Relaxed structures: ZrPd12Bi3

One point defect at a time was put into ZrPd12Bi3: Pd vacancy (site 3 of 5); Kr interstitial. The perfect cell has 32 atoms. Its lattice was held, and the atoms relaxed.

ZrPd12Bi3 (P4/mmm), relaxed in r2SCAN:
{"group": "P4/mmm", "cell": {"a": 4.068, "c": 16.378}, "sites": [["Bi", "1b", 0, 0, 0.5], ["Bi", "2g", 0, 0, 0.2485], ["Pd", "1c", 0.5, 0.5, 0], ["Pd", "1d", 0.5, 0.5, 0.5], ["Pd", "2h", 0.5, 0.5, 0.2457], ["Pd", "4i", 0, 0.5, 0.1174], ["Pd", "4i", 0, 0.5, 0.3729], ["Zr", "1a", 0, 0, 0]]}

ZrPd12Bi3 (P4/mmm), relaxed in PBEsol:
{"group": "P4/mmm", "cell": {"a": 4.036, "c": 16.227}, "sites": [["Bi", "1b", 0, 0, 0.5], ["Bi", "2g", 0, 0, 0.2478], ["Pd", "1c", 0.5, 0.5, 0], ["Pd", "1d", 0.5, 0.5, 0.5], ["Pd", "2h", 0.5, 0.5, 0.2463], ["Pd", "4i", 0, 0.5, 0.1179], ["Pd", "4i", 0, 0.5, 0.3731], ["Zr", "1a", 0, 0, 0]]}

A neutral Pd vacancy (site 3 of 5) in ZrPd12Bi3 (P4/mmm), 32-atom cell, relaxed in r2SCAN:
{"group": "I4mm", "cell": {"a": 5.753, "c": 32.756}, "sites": [["Bi", "4b", 0, 0.5, 0.1239], ["Bi", "4b", 0, 0.5, 0.2485], ["Bi", "4b", 0, 0.5, 0.3757], ["Pd", "2a", 0, 0, 0.0009], ["Pd", "2a", 0, 0, 0.2497], ["Pd", "2a", 0, 0, 0.3774], ["Pd", "2a", 0, 0, 0.4995], ["Pd", "2a", 0, 0, 0.6224], ["Pd", "2a", 0, 0, 0.7526], ["Pd", "2a", 0, 0, 0.8773], ["Pd", "8c", 0.2473, 0.2473, 0.5593], ["Pd", "8c", 0.2479, 0.2479, 0.6854], ["Pd", "8c", 0.2491, 0.2491, 0.3137], ["Pd", "8c", 0.2494, 0.2494, 0.9415], ["Zr", "4b", 0, 0.5, 0.0007]]}

A neutral Pd vacancy (site 3 of 5) in ZrPd12Bi3 (P4/mmm), 32-atom cell, relaxed in PBEsol:
{"group": "I4mm", "cell": {"a": 5.707, "c": 32.455}, "sites": [["Bi", "4b", 0, 0.5, 0.1237], ["Bi", "4b", 0, 0.5, 0.2487], ["Bi", "4b", 0, 0.5, 0.3761], ["Pd", "2a", 0, 0, 0.0009], ["Pd", "2a", 0, 0, 0.2496], ["Pd", "2a", 0, 0, 0.377], ["Pd", "2a", 0, 0, 0.4994], ["Pd", "2a", 0, 0, 0.6228], ["Pd", "2a", 0, 0, 0.7525], ["Pd", "2a", 0, 0, 0.8769], ["Pd", "8c", 0.2471, 0.2471, 0.5595], ["Pd", "8c", 0.2476, 0.2476, 0.6856], ["Pd", "8c", 0.249, 0.249, 0.3136], ["Pd", "8c", 0.2494, 0.2494, 0.9412], ["Zr", "4b", 0, 0.5, 0.0007]]}

A neutral Kr interstitial in ZrPd12Bi3 (P4/mmm), 32-atom cell, relaxed in r2SCAN:
{"group": "I4", "cell": {"a": 5.753, "c": 32.756}, "sites": [["Bi", "4b", 0, 0.5, 0.1156], ["Bi", "4b", 0, 0.5, 0.2598], ["Bi", "4b", 0, 0.5, 0.3795], ["Kr", "2a", 0, 0, 0.6888], ["Pd", "2a", 0, 0, 0.1165], ["Pd", "2a", 0, 0, 0.2584], ["Pd", "2a", 0, 0, 0.3816], ["Pd", "2a", 0, 0, 0.4974], ["Pd", "2a", 0, 0, 0.6067], ["Pd", "2a", 0, 0, 0.7701], ["Pd", "2a", 0, 0, 0.8802], ["Pd", "2a", 0, 0, 0.9965], ["Pd", "8c", 0.0952, 0.2915, 0.1874], ["Pd", "8c", 0.2423, 0.7558, 0.3214], ["Pd", "8c", 0.2444, 0.7546, 0.0532], ["Pd", "8c", 0.2499, 0.25, 0.4408], ["Zr", "4b", 0, 0.5, 0.4975]]}

A neutral Kr interstitial in ZrPd12Bi3 (P4/mmm), 32-atom cell, relaxed in PBEsol:
{"group": "I4", "cell": {"a": 5.707, "c": 32.455}, "sites": [["Bi", "4b", 0, 0.5, 0.1158], ["Bi", "4b", 0, 0.5, 0.2594], ["Bi", "4b", 0, 0.5, 0.3796], ["Kr", "2a", 0, 0, 0.689], ["Pd", "2a", 0, 0, 0.1167], ["Pd", "2a", 0, 0, 0.2582], ["Pd", "2a", 0, 0, 0.3815], ["Pd", "2a", 0, 0, 0.4976], ["Pd", "2a", 0, 0, 0.6072], ["Pd", "2a", 0, 0, 0.7698], ["Pd", "2a", 0, 0, 0.8799], ["Pd", "2a", 0, 0, 0.9966], ["Pd", "8c", 0.1002, 0.2911, 0.1874], ["Pd", "8c", 0.2424, 0.7559, 0.3212], ["Pd", "8c", 0.2447, 0.7548, 0.0536], ["Pd", "8c", 0.2499, 0.2499, 0.4406], ["Zr", "4b", 0, 0.5, 0.4976]]}
